Relaxed structures: IrPb

The crystal structure of IrPb was changed from P6/mmm to CuPt type or CsCl type. The composition was held, and the atoms and the lattice relaxed within each structure's symmetry.

IrPb (P6/mmm), unstable to distortion according to a learned potential, relaxed in PBEsol (VASP):
{"group": "P6/mmm", "cell": {"a": 5.698, "c": 4.502}, "sites": [["Ir", "3f", 0, 0.5, 0], ["Pb", "1a", 0, 0, 0], ["Pb", "2d", "1/3", "2/3", 0.5]]}

IrPb (R-3m), unstable to distortion according to a learned potential, relaxed in PBEsol (VASP):
{"group": "R-3m", "cell": {"a": 3.238, "c": 12.697}, "sites": [["Ir", "3a", 0, 0, 0], ["Pb", "3b", 0, 0, 0.5]]}

IrPb (Pm-3m), unstable to distortion according to a learned potential, relaxed in PBEsol (VASP):
{"group": "Pm-3m", "cell": {"a": 3.349}, "sites": [["Ir", "1a", 0, 0, 0], ["Pb", "1b", 0.5, 0.5, 0.5]]}
